CsNa2VO4 (I-42m)

CsNa2VO4 was built from KNa2VO4 (I-42m) by replacing K by Cs.

Structure relaxed by HSE06 in the program VASP. Also run on that structure: RPA@r2SCAN (VASP) and local-orbital LDA+U (SIESTA; U = 3.5 eV on V 3d). Relaxed separately: r2SCAN (VASP).

Computing times, on virtual CPUs of a shared Intel Xeon server
Method | k-points | One run
HSE06 (VASP) | 3×3×3 | not given
r2SCAN (VASP) | 6×6×6 | not given
LDA+U (SIESTA) | 6×6×6 | 1.7 min on 4 CPUs
SCAN (GPAW) | 6×6×6 | not given
SCAN+rVV10 (VASP) | 6×6×6 | not given
DD-r2SCANH (VASP) | 3×3×3 | not given
RPA@r2SCAN (VASP) | n/a | not given
HSE06+BSE (VASP) | 6×6×6 | not given
One run is the wall time to compute the 8-atom cell from scratch, at fixed geometry with those k-points, plus any analysis of its bands, orbitals and charges, which differs between methods. One run of DD-r2SCANH (VASP) leaves out the run for its permittivity. Semilocal runs correct the energies, forces and stresses of HSE06 (VASP) for a coarse k-mesh, and a single run's time leaves them out. The time of a method with +BSE in its name includes its semilocal bands and screening, but not the run whose gap it borrows. The RPA's time for a cell covers about twenty starts of its program, on the primitive cell and several k-meshes, which count as one run.

The RPA's numerical error is about 5 meV per atom in a crystal with a clear gap and 15 in one without, or at times three times that, so it doesn't resolve smaller differences. The HSE06 k-mesh is coarse, which can put its gap about 0.05 eV off.

The crystal is tetragonal, I-42m (No. 121), with a = 5.889 Å, c = 7.825 Å. Its sites are O 8i (0.167, 0.167, 0.372); Na 4d (0, 1/2, 1/4); Cs 2a (0, 0, 0); V 2b (0, 0, 1/2). V has 4 O at 1.71 Å.

Band gap (eV): HSE06 gives 5.26, r2SCAN gives 3.95, LDA+U gives 3.82
Formation energy (eV/atom): HSE06 gives −2.227, r2SCAN gives −2.365, RPA@r2SCAN gives −2.277
Volume per atom (Å³): HSE06 gives 16.96, r2SCAN gives 16.72
Harmonic-mean electron mass (m_e): HSE06 gives 1.581, r2SCAN gives 1.910

In HSE06 the gap is indirect; the valence edge is mainly O p. The hybrid DD-r2SCANH in the program VASP disagrees on the band gap, giving 7.12 eV. Excitons were added by the Bethe-Salpeter equation (HSE06+BSE, in VASP), on PBEsol bands moved rigidly to the gap of HSE06. In tests, such excitons' binding energies lay up to 35% above those of published calculations. The ions are held still. In a polar crystal their screening weakens the real binding, at times severalfold if it is well under 1 eV. The equation's k-mesh and limited bands can put its refractive index 5% off, or 10% near the absorption edge. HSE06's gap is often 1 to 3 eV too narrow in a wide-gap crystal, and about 1 eV in a thin film, which puts the excitons too low by as much, and an index up to 15% too high. In HSE06+BSE, the lowest direct exciton's binding energy is 2.50 eV, the lowest bright exciton's energy is 3.36 eV and the mean refractive index at 589 nm is 1.80. The binding energy counts from the smallest direct gap, and that exciton is dark or weak.

At 0 K, the machine-learned potential PET-MAD-S 1.6 finds no imaginary vibration in a supercell of 64 atoms.